Computed properties of Sr2MgZnN (P4/mmm)

This crystal was derived from Ba2CoZnN (P4/mmm) by replacing Co by Mg, then replacing Ba by Sr.

How was it computed?
The geometry is from r2SCAN (our DFT code, 500 eV cutoff) under symmetry constraints. Values from the hybrid HSE06 (our DFT code), PBEsol (our DFT code) and the machine-learned potential PET-MAD-S 1.6 follow a separate relaxation.

Computing times, on virtual CPUs of a shared AMD EPYC server
Method | k-points | One run
r2SCAN (our DFT code) | 7×7×9 | 26 s on 1 CPU
r2SCAN (GPAW) | 7×7×9 | not given
PBEsol (our DFT code) | 7×7×9 | 22 s on 1 CPU
revTPSS (VASP) | 7×7×9 | not given
HSE06 (our DFT code) | 7×7×9 | 49 s on 6 CPUs
HSE12 (our DFT code) | 7×7×9 | 46 s on 4 CPUs
PET-MAD-S 1.6 | n/a | under 1 s on 1 CPU
One run is the wall time to compute the 5-atom cell from scratch, at fixed geometry with those k-points, plus any analysis of its bands, orbitals and charges, which differs between methods.

HSE06 tends to make a metal's bands too wide and its moments too large, so a GGA is often nearer to measurement. The density of states is a broadened average over interpolated bands, and can be 20% or more from the value at the Fermi level itself. The k-mesh alone can make changes of about 3% in the density of states, so its trend here is hardly resolved.

Where are the atoms?
The crystal is tetragonal (P4/mmm). Its primitive cell in POSCAR format:
Sr2MgZnN
1.0
5.3643 0 0
0 5.3643 0
0 0 4.178
N Mg Zn Sr
1 1 1 2
Direct
0 0 0.5
0 0 0
0.5 0.5 0
0 0.5 0.5
0.5 0 0.5

What is known of its stability?
At 0 K, PBEsol finds no imaginary vibration at the zone centre, though PET-MAD-S 1.6 finds it unstable, with imaginary vibration in a supercell of 80 atoms (down to 49i cm⁻¹).

What does the calculation predict?
Property | Method and value
Formation energy (eV/atom) | r2SCAN gives −0.383, HSE06 gives −0.271, PBEsol gives −0.354, PET-MAD-S 1.6 gives −0.447
Volume per atom (Å³) | r2SCAN gives 24.05, HSE06 gives 24.27, PBEsol gives 23.33, PET-MAD-S 1.6 gives 24.19
Bulk modulus (GPa) | PET-MAD-S 1.6 gives 45
Density of states within 0.4 eV of E_F (states/eV per atom) | r2SCAN gives 0.66, HSE06 gives 0.58, PBEsol gives 0.67

It has no band gap in r2SCAN. It has none in HSE06 or HSE12 either.